Relaxed structures from a DFT study of In on Si's site in SiC (F-43m)

They can include metastable forms and reference structures, such as a clean host or a free molecule. Learned potentials proposed many of the starting structures, and made any amorphous part.

A periodic cell (C36InSi35, charge -1), relaxed in r2SCAN:
72
Lattice="0 -4.3567 8.7134 8.7134 0 4.3567 -4.3567 8.7134 0" pbc="T T T"
In -0.001 0.001 -0.001
C -1.084 3.268 1.089
C 1.22 1.215 1.216
Si 2.202 0.021 2.198
Si 0.027 2.201 2.194
Si -2.177 4.358 2.176
Si 2.186 4.368 2.187
Si 0 6.538 2.179
C 1.092 -1.088 3.264
C -1.081 1.095 3.253
C 3.297 1.091 3.296
C 1.1 3.296 3.287
C -1.087 5.445 3.268
C 3.262 5.46 3.275
C 1.09 7.625 3.272
Si 0.001 0.011 4.339
Si -2.17 2.174 4.349
Si 6.519 2.204 4.336
Si 4.373 0.004 4.369
Si 2.188 2.186 4.36
Si 0.004 4.354 4.36
Si 4.347 4.377 4.357
Si -2.18 6.535 4.355
Si 2.156 6.519 4.384
C 3.27 -1.091 5.446
C 1.097 1.088 5.439
C -1.069 3.261 5.42
C -3.268 5.441 5.446
C 5.446 5.449 5.449
C 5.456 1.092 5.453
C 3.27 3.275 5.453
C 1.061 5.423 5.453
C 3.141 7.497 5.575
Si -0.021 -2.16 6.511
Si 2.18 -0.003 6.533
Si 0.003 2.17 6.529
Si 4.362 2.181 6.537
Si -2.163 4.33 6.513
Si 2.172 4.354 6.544
Si -0.007 6.528 6.54
Si 6.519 -0.019 6.555
Si 4.335 6.515 6.558
C -3.141 3.137 7.498
C 1.099 -1.101 7.621
C 5.417 -1.091 7.638
C -1.061 1.059 7.622
C 3.266 1.091 7.623
C 1.082 3.26 7.626
C 5.448 3.268 7.627
C -1.104 5.439 7.619
C 3.266 5.417 7.653
Si 2.2 -2.163 8.734
Si 6.524 -2.178 8.711
Si 0.014 -0.015 8.709
Si 4.359 0.001 8.715
Si -2.158 2.155 8.692
Si 2.177 2.177 8.717
Si 4.353 4.345 8.729
Si -0.018 4.357 8.703
C 5.412 -3.269 9.778
C 3.282 -1.057 9.806
C 7.626 -1.066 9.768
C 1.089 1.086 9.804
C 5.449 1.073 9.772
C -1.093 3.264 9.801
C 3.265 3.259 9.813
Si 4.355 -2.165 10.893
Si 6.537 0.003 10.88
Si 4.377 2.158 10.876
Si 2.154 4.379 10.873
C 7.494 -3.138 11.851
C 5.423 -1.055 11.982

A periodic cell (C36InSi35, charge +1), relaxed in r2SCAN:
72
Lattice="0 -4.3567 8.7134 8.7134 0 4.3567 -4.3567 8.7134 0" pbc="T T T"
C -1.088 3.279 1.088
C 1.228 1.247 1.227
Si 2.198 -0.013 2.195
Si 0.003 2.209 2.203
Si -2.183 4.359 2.18
Si 2.183 4.365 2.187
Si -0.001 6.528 2.18
C 1.087 -1.09 3.265
C -1.089 1.1 3.254
C 3.287 1.098 3.286
C 1.104 3.299 3.289
C -1.089 5.446 3.269
C 3.265 5.464 3.276
C 1.09 7.623 3.274
Si 0.004 0.009 4.339
Si 4.366 -0.01 4.366
Si -2.176 2.176 4.35
Si 2.181 2.181 4.362
Si 6.509 2.209 4.353
Si -0.003 4.353 4.36
Si 4.345 4.369 4.363
Si -2.178 6.529 4.356
Si 2.155 6.508 4.382
In 4.355 8.701 4.356
C 3.271 -1.091 5.446
C 1.095 1.089 5.437
C 5.445 1.096 5.446
C -1.069 3.262 5.421
C -3.264 5.443 5.447
C 5.442 5.452 5.448
C 3.268 3.275 5.451
C 1.068 5.426 5.454
C 3.147 7.513 5.572
Si 0 -2.152 6.501
Si 2.185 -0.001 6.529
Si 0.003 2.166 6.527
Si 4.357 2.179 6.538
Si -2.158 4.327 6.508
Si 2.17 4.346 6.544
Si -0.003 6.525 6.538
Si 6.512 -0.021 6.559
Si 4.338 6.504 6.559
C -3.144 3.152 7.506
C 1.102 -1.09 7.621
C 5.418 -1.087 7.641
C -1.063 1.06 7.619
C 3.268 1.094 7.623
C 1.083 3.259 7.627
C 5.446 3.271 7.625
C -1.091 5.442 7.626
C 3.266 5.42 7.65
Si 2.209 -2.156 8.715
Si 6.532 -2.183 8.708
Si 0.014 -0.01 8.709
Si 4.358 0 8.711
Si -2.159 2.142 8.693
Si 2.179 2.172 8.715
Si -0.009 4.341 8.705
Si 4.356 4.341 8.726
C 5.425 -3.26 9.789
C 3.288 -1.052 9.815
C 7.621 -1.062 9.765
C 1.091 1.089 9.805
C 5.448 1.081 9.779
C -1.091 3.261 9.797
C 3.27 3.261 9.811
Si 4.356 -2.173 10.893
Si 6.538 0 10.879
Si 4.372 2.149 10.874
Si 2.161 4.348 10.877
C 7.491 -3.106 11.845
C 5.419 -1.051 11.975

A periodic cell (C36InSi35, charge +1, atomic moments summing to 1.2 μB), relaxed in r2SCAN:
72
Lattice="0 -4.3567 8.7134 8.7134 0 4.3567 -4.3567 8.7134 0" pbc="T T T"
C -1.085 3.272 1.088
C 1.241 1.234 1.217
Si 2.208 -0.003 2.206
Si 0.011 2.208 2.203
Si -2.178 4.355 2.185
Si 2.179 4.365 2.186
Si 0.004 6.531 2.185
C 1.087 -1.088 3.264
C -1.086 1.096 3.25
C 3.291 1.097 3.291
C 1.103 3.294 3.29
C -1.088 5.445 3.269
C 3.262 5.453 3.28
C 1.092 7.623 3.276
Si 0.003 0.013 4.339
Si -2.175 2.177 4.343
Si 4.367 -0.004 4.368
In 8.69 0.007 4.38
Si 2.186 2.184 4.365
Si 6.512 2.207 4.356
Si 0.002 4.358 4.359
Si 4.347 4.365 4.366
Si -2.175 6.537 4.353
Si 2.147 6.506 4.381
C 3.27 -1.09 5.445
C 1.094 1.089 5.438
C 5.452 1.091 5.449
C -1.071 3.254 5.419
C -3.269 5.446 5.44
C 3.269 3.273 5.453
C 1.063 5.423 5.455
C 5.442 5.444 5.454
C 3.153 7.494 5.565
Si -0.004 -2.143 6.497
Si 2.183 0.001 6.529
Si 0.008 2.172 6.528
Si 4.357 2.18 6.538
Si 2.171 4.349 6.543
Si -2.145 4.362 6.494
Si -0.002 6.531 6.534
Si 6.515 -0.016 6.554
Si 4.339 6.501 6.569
C -3.11 3.118 7.471
C 1.094 -1.088 7.618
C 5.417 -1.09 7.642
C -1.07 1.068 7.613
C 3.266 1.092 7.622
C 1.082 3.26 7.625
C 5.445 3.267 7.626
C -1.093 5.445 7.623
C 3.262 5.417 7.654
Si 6.527 -2.182 8.709
Si 2.211 -2.148 8.713
Si 0.013 -0.007 8.716
Si 4.351 0.003 8.708
Si -2.148 2.14 8.733
Si 2.173 2.173 8.712
Si -0.008 4.349 8.704
Si 4.353 4.341 8.723
C 5.418 -3.263 9.785
C 3.285 -1.055 9.815
C 7.618 -1.06 9.765
C 1.09 1.088 9.806
C 5.452 1.087 9.786
C -1.087 3.266 9.805
C 3.261 3.261 9.808
Si 4.355 -2.172 10.893
Si 6.535 0.001 10.883
Si 4.332 2.144 10.868
Si 2.149 4.355 10.869
C 7.499 -3.124 11.833
C 5.427 -1.06 11.976

A periodic cell (C36InSi35, atomic moments summing to 0.6 μB), relaxed in r2SCAN:
72
Lattice="0 -4.3567 8.7134 8.7134 0 4.3567 -4.3567 8.7134 0" pbc="T T T"
C -1.087 3.275 1.088
C 1.227 1.238 1.223
Si 2.199 -0.003 2.196
Si 0.009 2.208 2.2
Si -2.181 4.361 2.179
Si 2.184 4.367 2.187
Si 0 6.532 2.18
C 1.088 -1.091 3.264
C -1.087 1.096 3.253
C 3.288 1.095 3.287
C 1.101 3.296 3.287
C -1.089 5.445 3.269
C 3.263 5.461 3.276
C 1.089 7.623 3.274
Si 0.003 0.011 4.338
Si -2.174 2.176 4.35
Si 6.511 2.21 4.348
Si 4.367 -0.002 4.366
Si 2.184 2.185 4.361
Si 0 4.355 4.36
Si 4.344 4.373 4.36
Si -2.18 6.532 4.357
Si 2.155 6.513 4.383
In 4.354 8.699 4.354
C 3.27 -1.091 5.445
C 1.095 1.088 5.437
C 5.449 1.094 5.449
C -1.069 3.261 5.42
C -3.266 5.44 5.447
C 5.443 5.45 5.447
C 3.269 3.274 5.452
C 1.065 5.424 5.454
C 3.144 7.506 5.574
Si -0.006 -2.152 6.504
Si 2.184 0.001 6.53
Si 0.004 2.17 6.528
Si 4.358 2.181 6.538
Si -2.158 4.329 6.511
Si 2.172 4.35 6.544
Si -0.005 6.528 6.539
Si 6.513 -0.02 6.557
Si 4.335 6.507 6.559
C -3.143 3.145 7.503
C 1.1 -1.093 7.619
C 5.418 -1.09 7.64
C -1.061 1.06 7.619
C 3.268 1.091 7.623
C 1.083 3.259 7.627
C 5.447 3.269 7.626
C -1.095 5.438 7.623
C 3.265 5.418 7.653
Si 2.207 -2.156 8.717
Si 6.529 -2.179 8.71
Si 0.014 -0.01 8.709
Si 4.359 0 8.713
Si -2.158 2.147 8.692
Si 2.179 2.175 8.716
Si -0.011 4.348 8.706
Si 4.354 4.342 8.728
C 5.422 -3.264 9.787
C 3.285 -1.057 9.811
C 7.624 -1.064 9.767
C 1.091 1.087 9.805
C 5.448 1.075 9.775
C -1.091 3.26 9.798
C 3.268 3.258 9.814
Si 4.356 -2.168 10.894
Si 6.538 0.003 10.88
Si 4.375 2.152 10.875
Si 2.159 4.359 10.877
C 7.493 -3.116 11.849
C 5.421 -1.053 11.979

A periodic cell (C72InSi71, charge -1), relaxed in r2SCAN:
144
Lattice="-8.7134 -6.535 6.535 -8.7134 -6.535 -6.535 8.7134 -6.535 6.535" pbc="T T T"
Si -6.513 -6.511 -4.333
C -7.627 -7.622 -3.27
C -5.418 -5.44 -3.237
Si -10.896 -8.721 -2.173
Si -6.541 -8.709 -2.182
Si -8.714 -6.535 -2.183
Si -4.347 -6.53 -2.166
C -11.986 -9.805 -1.085
C -7.622 -9.807 -1.088
C -3.297 -9.771 -1.096
C -9.8 -7.629 -1.09
C -5.457 -7.615 -1.089
C -3.258 -5.447 -1.081
Si -10.898 -10.894 0.001
Si -6.53 -10.894 -0.002
Si -2.202 -10.867 -0.024
Si -8.714 -8.718 -0.001
Si -4.368 -8.7 -0.005
Si -0.001 -8.718 -0.001
Si -6.547 -6.535 -0.001
Si -2.168 -6.535 -0.001
Si -4.367 -4.37 0.004
Si -0.001 -4.352 0
Si -2.202 -2.203 0.023
In -0.001 0 0
C -11.987 -11.98 1.09
C -7.621 -11.989 1.08
C -3.263 -11.982 1.087
C -9.806 -9.807 1.087
C -5.442 -9.805 1.084
C -1.088 -9.805 1.087
C -7.628 -7.629 1.089
C -3.258 -7.623 1.08
C 1.085 -7.625 1.093
C -5.457 -5.454 1.087
C -1.087 -5.445 1.093
C -3.297 -3.299 1.094
C 1.086 -3.265 1.087
C 1.225 -11.843 1.226
C -1.226 -1.227 1.227
Si -10.898 -13.069 2.175
Si -6.53 -13.072 2.176
Si -2.202 -13.093 2.202
Si -13.066 -10.884 2.186
Si -8.713 -10.906 2.164
Si -4.351 -10.896 2.174
Si 0.021 -10.868 2.202
Si -10.887 -8.709 2.181
Si -6.532 -8.721 2.172
Si -2.174 -8.717 2.173
Si 2.181 -8.707 2.185
Si -8.714 -6.535 2.182
Si -4.348 -6.539 2.165
Si -0.001 -6.535 2.183
Si -2.183 -4.362 2.186
Si 2.172 -4.353 2.173
Si -0.023 -2.202 2.202
C -7.625 -9.834 3.236
C -5.418 -7.63 3.235
C -11.986 -14.155 3.264
C -7.622 -14.158 3.263
C -3.297 -14.165 3.298
C -9.806 -11.983 3.263
C -5.442 -11.985 3.265
C -1.088 -11.982 3.265
C -11.974 -9.798 3.271
C -3.261 -9.806 3.263
C 1.089 -9.771 3.298
C -9.801 -7.622 3.269
C -1.093 -7.622 3.271
C 3.271 -7.62 3.269
C -3.273 -5.45 3.269
C 1.091 -5.448 3.271
C -1.091 -3.299 3.299
C 3.259 -3.263 3.263
Si -10.896 -15.243 4.348
Si -6.532 -10.898 4.349
Si -8.692 -8.737 4.332
Si -4.354 -8.721 4.348
Si -6.513 -6.559 4.332
Si 4.351 -4.349 4.348
Si -6.541 -15.252 4.361
Si -8.714 -13.07 4.351
Si -4.368 -13.075 4.369
Si -10.887 -10.889 4.361
Si -2.174 -10.896 4.353
Si 2.181 -10.884 4.362
Si 0 -8.699 4.37
Si 4.362 -8.709 4.36
Si -2.185 -6.536 4.358
Si 2.183 -6.533 4.358
Si -4.364 -4.361 4.36
Si -0.002 -4.37 4.37
C -7.489 -7.762 5.308
C -7.627 -16.34 5.447
C -9.8 -14.16 5.44
C -7.629 -11.981 5.441
C -3.258 -11.99 5.446
C 1.085 -11.976 5.445
C -9.802 -9.8 5.447
C -5.418 -9.834 5.44
C -1.093 -9.799 5.447
C 3.271 -9.8 5.449
C -3.274 -7.626 5.444
C 5.45 -7.623 5.447
C -5.451 -5.447 5.446
C 3.272 -5.444 5.444
C -5.457 -14.158 5.454
C 1.092 -7.616 5.453
C -1.094 -5.454 5.453
Si -4.348 -15.235 6.539
Si -6.547 -13.07 6.534
Si -2.169 -13.07 6.534
Si -4.348 -10.905 6.53
Si -0.001 -10.887 6.534
Si -6.513 -8.738 6.511
Si -2.185 -8.711 6.533
Si 2.183 -8.711 6.536
Si -4.365 -6.535 6.534
Si -0.001 -6.535 6.534
Si 4.364 -6.535 6.534
Si -6.513 -17.402 6.558
C -5.418 -16.306 7.629
C -3.258 -14.151 7.623
C -5.457 -11.982 7.615
C -1.086 -11.976 7.624
C -3.273 -9.8 7.619
C 1.091 -9.799 7.621
C -5.452 -7.623 7.622
C -1.094 -7.616 7.615
C 3.272 -7.626 7.625
Si -4.368 -13.066 8.7
Si -2.183 -10.884 8.707
Si 2.172 -10.896 8.716
Si -4.364 -8.709 8.709
Si -0.002 -8.699 8.699
Si 4.351 -8.721 8.721
C -3.297 -11.975 9.771
C 1.087 -11.983 9.804
C -1.091 -9.771 9.77
C 3.259 -9.807 9.806
Si -2.202 -13.047 10.867
Si -0.023 -10.868 10.867
C -1.226 -11.843 11.842

A periodic cell (C72InSi71, atomic moments summing to 0.6 μB), relaxed in r2SCAN:
144
Lattice="-8.7134 -6.535 6.535 -8.7134 -6.535 -6.535 8.7134 -6.535 6.535" pbc="T T T"
C -9.927 -7.759 -5.302
Si -6.518 -6.536 -4.331
C -7.628 -7.628 -3.266
C -5.428 -5.437 -3.246
Si -10.895 -8.722 -2.173
Si -6.538 -8.716 -2.177
Si -8.714 -6.535 -2.179
Si -4.351 -6.537 -2.169
C -11.988 -9.805 -1.086
C -7.623 -9.808 -1.088
C -3.291 -9.775 -1.097
C -9.801 -7.628 -1.091
C -5.454 -7.619 -1.089
C -3.261 -5.447 -1.087
Si -10.896 -10.895 -0.001
Si -6.532 -10.896 -0.003
Si -2.201 -10.861 -0.008
Si -8.714 -8.717 -0.003
Si -4.365 -8.703 -0.001
Si -0.001 -8.711 -0.001
Si -6.544 -6.536 0
Si -2.172 -6.536 -0.001
Si -4.364 -4.369 0
Si -0.001 -4.355 -0.001
Si -2.195 -2.206 0.015
C -9.805 -14.15 1.082
C -11.988 -11.979 1.088
C -7.623 -11.988 1.08
C -3.261 -11.981 1.09
C -9.807 -9.805 1.083
C -5.443 -9.807 1.083
C -1.088 -9.796 1.091
C -7.629 -7.628 1.088
C -3.262 -7.622 1.082
C 1.087 -7.623 1.09
C -5.454 -5.452 1.085
C -1.087 -5.446 1.089
C -3.289 -3.294 1.095
C 1.088 -3.269 1.088
C 1.219 -11.825 1.237
Si -10.896 -13.067 2.174
Si -6.531 -13.07 2.172
Si -2.198 -13.084 2.207
Si -13.067 -10.887 2.181
Si -8.714 -10.904 2.16
Si -4.353 -10.892 2.176
Si 0.005 -10.855 2.214
Si -10.889 -8.713 2.175
Si -6.533 -8.721 2.168
Si -2.178 -8.71 2.179
Si 2.178 -8.704 2.185
Si -8.713 -6.535 2.178
Si -4.351 -6.537 2.167
Si -0.002 -6.535 2.181
Si -2.181 -4.367 2.185
Si 2.175 -4.357 2.177
Si -0.018 -2.214 2.209
C -9.804 -16.302 3.234
C -7.623 -9.835 3.233
C -5.423 -7.632 3.238
C -11.985 -14.153 3.264
C -7.622 -14.153 3.262
C -3.292 -14.165 3.294
C -9.805 -11.982 3.261
C -5.442 -11.986 3.263
C -1.088 -11.979 3.271
C -11.977 -9.799 3.268
C -3.262 -9.805 3.265
C 1.092 -9.769 3.301
C -9.8 -7.626 3.266
C -1.092 -7.62 3.272
C 3.273 -7.619 3.269
C -3.273 -5.452 3.269
C 1.092 -5.451 3.269
C -1.092 -3.302 3.299
C 3.262 -3.265 3.264
Si -10.894 -15.24 4.35
Si -6.531 -10.898 4.346
Si -8.693 -8.745 4.324
Si -6.515 -6.553 4.326
Si -6.537 -15.243 4.354
Si -8.714 -13.068 4.351
Si -4.363 -13.07 4.366
Si -10.888 -10.891 4.356
Si -2.176 -10.89 4.359
Si 2.177 -10.886 4.365
Si -4.352 -8.718 4.35
Si -0.004 -8.698 4.373
Si 4.361 -8.712 4.358
Si -2.183 -6.536 4.36
Si 2.181 -6.535 4.359
Si -4.361 -4.359 4.355
Si -0.001 -4.373 4.369
Si 4.352 -4.352 4.353
C -9.928 -18.362 5.306
C -7.498 -7.758 5.306
C -7.625 -16.331 5.442
C -9.8 -14.157 5.441
C -7.627 -11.979 5.441
C -3.259 -11.986 5.447
C 1.085 -11.978 5.446
C -9.8 -9.802 5.443
C -5.422 -9.83 5.438
C 3.272 -9.801 5.448
C -3.273 -7.624 5.446
C 5.454 -7.624 5.447
C -5.454 -5.447 5.443
C 3.273 -5.446 5.444
C -5.454 -14.154 5.451
C -1.091 -9.798 5.452
C 1.092 -7.618 5.452
C -1.092 -5.453 5.452
Si -6.515 -17.398 6.536
Si -4.351 -15.236 6.532
Si -6.543 -13.067 6.534
Si -2.17 -13.069 6.533
Si -4.348 -10.901 6.532
Si 0.001 -10.888 6.536
Si -6.516 -8.742 6.515
Si -2.182 -8.709 6.535
Si 2.183 -8.71 6.535
In -8.715 -6.545 6.53
Si -4.365 -6.535 6.533
Si -0.001 -6.535 6.533
Si 4.364 -6.534 6.535
C -5.426 -16.31 7.631
C -3.262 -14.153 7.621
C -5.45 -11.981 7.619
C -1.087 -11.977 7.624
C -3.271 -9.799 7.621
C 1.093 -9.797 7.62
C -5.453 -7.625 7.622
C 3.274 -7.625 7.623
Si -4.363 -13.069 8.703
Si -2.178 -10.883 8.706
Si 2.176 -10.893 8.711
Si -4.361 -8.712 8.712
Si 0.002 -8.697 8.697
Si 4.353 -8.719 8.718
C -3.285 -11.972 9.78
C 1.087 -11.98 9.799
C 3.261 -9.805 9.804
Si -2.194 -13.064 10.866
Si -0.011 -10.857 10.855

A periodic cell (C36InSi35, charge -1), relaxed in HSE06:
72
Lattice="0 -4.3567 8.7134 8.7134 0 4.3567 -4.3567 8.7134 0" pbc="T T T"
In 0 -0.001 0
C -1.084 3.268 1.089
C 1.23 1.223 1.225
Si 2.207 0.02 2.203
Si 0.028 2.206 2.197
Si -2.177 4.358 2.176
Si 2.185 4.369 2.187
Si 0 6.538 2.179
C 1.093 -1.088 3.265
C -1.08 1.098 3.253
C 3.3 1.093 3.298
C 1.101 3.298 3.289
C -1.088 5.446 3.267
C 3.26 5.46 3.275
C 1.089 7.625 3.272
Si 0.003 0.014 4.336
Si -2.17 2.173 4.348
Si 6.514 2.208 4.337
Si 4.375 0.004 4.372
Si 2.189 2.187 4.36
Si 0.003 4.355 4.359
Si 4.345 4.378 4.359
Si -2.18 6.535 4.356
Si 2.151 6.516 4.383
C 3.27 -1.091 5.446
C 1.098 1.089 5.439
C -1.068 3.259 5.419
C -3.268 5.441 5.444
C 5.445 5.448 5.449
C 5.457 1.093 5.455
C 3.269 3.275 5.454
C 1.059 5.422 5.455
C 3.132 7.487 5.585
Si -0.02 -2.155 6.506
Si 2.18 -0.003 6.533
Si 0.003 2.17 6.528
Si 4.361 2.182 6.537
Si -2.16 4.331 6.509
Si 2.171 4.354 6.545
Si -0.008 6.528 6.541
Si 6.517 -0.018 6.56
Si 4.337 6.511 6.563
C -3.132 3.127 7.489
C 1.1 -1.101 7.62
C 5.416 -1.092 7.639
C -1.059 1.057 7.62
C 3.265 1.092 7.622
C 1.081 3.26 7.625
C 5.448 3.267 7.627
C -1.104 5.439 7.617
C 3.264 5.415 7.656
Si 2.204 -2.16 8.733
Si 6.523 -2.179 8.711
Si 0.016 -0.017 8.709
Si 4.357 0.002 8.713
Si -2.154 2.15 8.693
Si 2.176 2.178 8.717
Si 4.353 4.342 8.731
Si -0.02 4.356 8.701
C 5.409 -3.268 9.776
C 3.283 -1.056 9.808
C 7.625 -1.064 9.766
C 1.089 1.086 9.804
C 5.45 1.071 9.77
C -1.092 3.264 9.801
C 3.263 3.257 9.814
Si 4.355 -2.165 10.893
Si 6.537 0.003 10.879
Si 4.376 2.153 10.873
Si 2.15 4.377 10.87
C 7.485 -3.129 11.843
C 5.421 -1.053 11.981

A periodic cell (C36InSi35, net moment 1 μB), relaxed in HSE06:
72
Lattice="0 -4.3567 8.7134 8.7134 0 4.3567 -4.3567 8.7134 0" pbc="T T T"
C -1.092 3.271 1.085
C 1.25 1.251 1.246
Si 2.21 -0.017 2.207
Si -0.009 2.214 2.204
Si -2.184 4.359 2.178
Si 2.181 4.367 2.183
Si 0.001 6.532 2.179
C 1.087 -1.095 3.264
C -1.09 1.095 3.253
C 3.291 1.093 3.29
C 1.103 3.294 3.286
C -1.091 5.445 3.266
C 3.26 5.46 3.275
C 1.089 7.624 3.271
Si 0 0.011 4.337
Si -2.176 2.178 4.348
Si 6.504 2.212 4.34
Si 4.371 -0.006 4.369
Si 2.183 2.182 4.36
Si -0.005 4.358 4.357
Si 4.341 4.372 4.357
Si -2.181 6.53 4.358
Si 2.149 6.513 4.375
C 3.268 -1.093 5.444
C 1.093 1.088 5.436
C 5.449 1.093 5.449
C -1.069 3.26 5.418
C 3.265 3.271 5.45
C -3.269 5.44 5.446
C 5.441 5.445 5.447
C 1.068 5.426 5.454
C 3.143 7.499 5.588
Si -0.016 -2.15 6.499
Si 2.181 0.001 6.528
Si 0.002 2.169 6.527
Si 4.356 2.182 6.535
Si -2.156 4.332 6.502
Si 2.172 4.349 6.544
Si -0.007 6.531 6.537
Si 6.506 -0.018 6.561
Si 4.336 6.5 6.565
C -3.128 3.139 7.502
C 1.097 -1.097 7.615
C 5.414 -1.092 7.639
C -1.06 1.054 7.618
C 3.263 1.092 7.62
C 1.08 3.258 7.625
C 5.444 3.267 7.625
C -1.099 5.437 7.616
C 3.261 5.412 7.655
Si 2.212 -2.151 8.699
Si 6.526 -2.178 8.708
Si 0.014 -0.014 8.708
Si 4.354 0.005 8.707
Si -2.153 2.139 8.694
Si 2.176 2.177 8.715
Si 4.352 4.341 8.729
Si -0.013 4.35 8.703
C 5.415 -3.265 9.781
C 3.282 -1.059 9.812
C 7.622 -1.064 9.763
C 1.09 1.085 9.803
C 5.448 1.076 9.779
C -1.091 3.257 9.797
C 3.264 3.259 9.815
Si 4.354 -2.169 10.892
Si 6.536 0 10.881
Si 4.368 2.151 10.871
Si 2.151 4.369 10.87
C 7.494 -3.116 11.852
C 5.417 -1.055 11.977
In 4.337 4.337 13.051

A periodic cell (C36InSi35, charge +1), relaxed in HSE06:
72
Lattice="0 -4.3567 8.7134 8.7134 0 4.3567 -4.3567 8.7134 0" pbc="T T T"
C -1.091 3.281 1.087
C 1.24 1.265 1.239
Si 2.2 -0.019 2.197
Si -0.002 2.218 2.208
Si -2.184 4.362 2.181
Si 2.183 4.369 2.188
Si 0.001 6.527 2.18
C 1.086 -1.092 3.264
C -1.091 1.1 3.251
C 3.285 1.099 3.286
C 1.107 3.302 3.292
C -1.091 5.449 3.266
C 3.266 5.467 3.277
C 1.089 7.624 3.274
Si 0.006 0.013 4.335
Si -2.176 2.177 4.347
Si 4.365 -0.012 4.367
Si 2.18 2.181 4.362
Si 6.501 2.216 4.356
Si -0.005 4.359 4.358
Si 4.341 4.371 4.365
Si -2.179 6.529 4.357
Si 2.146 6.502 4.381
In 4.355 8.701 4.355
C 3.269 -1.091 5.445
C 1.096 1.089 5.437
C 5.443 1.097 5.445
C -1.064 3.258 5.417
C -3.265 5.445 5.448
C 5.442 5.452 5.446
C 3.267 3.274 5.451
C 1.066 5.424 5.46
C 3.134 7.502 5.585
Si 0.003 -2.143 6.495
Si 2.185 0 6.528
Si 0.006 2.167 6.526
Si 4.355 2.179 6.537
Si -2.149 4.329 6.5
Si 2.171 4.343 6.545
Si -0.007 6.525 6.539
Si 6.503 -0.021 6.565
Si 4.337 6.495 6.565
C -3.129 3.141 7.494
C 1.102 -1.088 7.621
C 5.415 -1.092 7.645
C -1.057 1.056 7.614
C 3.266 1.094 7.621
C 1.086 3.255 7.628
C 5.445 3.27 7.622
C -1.089 5.439 7.628
C 3.262 5.415 7.655
Si 2.215 -2.151 8.71
Si 6.533 -2.184 8.711
Si 0.016 -0.01 8.712
Si 4.354 0.002 8.709
Si -2.151 2.133 8.692
Si 2.181 2.172 8.717
Si -0.008 4.336 8.706
Si 4.36 4.339 8.728
C 5.425 -3.26 9.789
C 3.29 -1.052 9.821
C 7.621 -1.057 9.761
C 1.093 1.09 9.806
C 5.452 1.077 9.774
C -1.091 3.258 9.798
C 3.272 3.261 9.812
Si 4.357 -2.175 10.895
Si 6.539 0 10.879
Si 4.374 2.142 10.867
Si 2.16 4.344 10.876
C 7.481 -3.089 11.836
C 5.415 -1.047 11.973

A periodic cell (C36InSi35, charge -1), relaxed in DD-RSH-CAM:
72
Lattice="0 -4.3567 8.7134 8.7134 0 4.3567 -4.3567 8.7134 0" pbc="T T T"
In 0 -0.001 0
C -1.084 3.268 1.089
C 1.232 1.226 1.228
Si 2.208 0.02 2.203
Si 0.028 2.206 2.197
Si -2.177 4.358 2.176
Si 2.186 4.369 2.187
Si 0 6.538 2.179
C 1.093 -1.088 3.265
C -1.08 1.098 3.253
C 3.301 1.092 3.299
C 1.101 3.298 3.289
C -1.088 5.446 3.267
C 3.259 5.46 3.275
C 1.089 7.625 3.272
Si 0.003 0.014 4.336
Si -2.17 2.173 4.349
Si 6.514 2.209 4.337
Si 4.375 0.004 4.372
Si 2.189 2.187 4.36
Si 0.003 4.355 4.359
Si 4.345 4.378 4.359
Si -2.18 6.535 4.356
Si 2.151 6.516 4.383
C 3.271 -1.091 5.446
C 1.097 1.089 5.439
C -1.068 3.26 5.418
C -3.268 5.441 5.444
C 5.445 5.448 5.449
C 5.458 1.093 5.455
C 3.269 3.275 5.454
C 1.059 5.421 5.454
C 3.13 7.485 5.587
Si -0.02 -2.155 6.506
Si 2.18 -0.003 6.533
Si 0.003 2.17 6.528
Si 4.361 2.182 6.537
Si -2.16 4.331 6.508
Si 2.171 4.354 6.545
Si -0.007 6.528 6.541
Si 6.517 -0.018 6.561
Si 4.337 6.511 6.563
C -3.13 3.124 7.486
C 1.1 -1.101 7.62
C 5.416 -1.091 7.639
C -1.058 1.056 7.621
C 3.265 1.091 7.622
C 1.081 3.26 7.625
C 5.448 3.267 7.627
C -1.104 5.439 7.617
C 3.264 5.414 7.656
Si 2.204 -2.16 8.733
Si 6.524 -2.178 8.711
Si 0.016 -0.017 8.709
Si 4.357 0.001 8.713
Si -2.154 2.15 8.693
Si 2.176 2.178 8.717
Si 4.353 4.342 8.731
Si -0.021 4.356 8.7
C 5.409 -3.268 9.775
C 3.283 -1.055 9.808
C 7.625 -1.063 9.765
C 1.089 1.086 9.804
C 5.449 1.071 9.769
C -1.092 3.264 9.8
C 3.264 3.257 9.814
Si 4.355 -2.165 10.893
Si 6.537 0.003 10.879
Si 4.377 2.152 10.873
Si 2.15 4.378 10.87
C 7.483 -3.126 11.84
C 5.42 -1.052 11.981
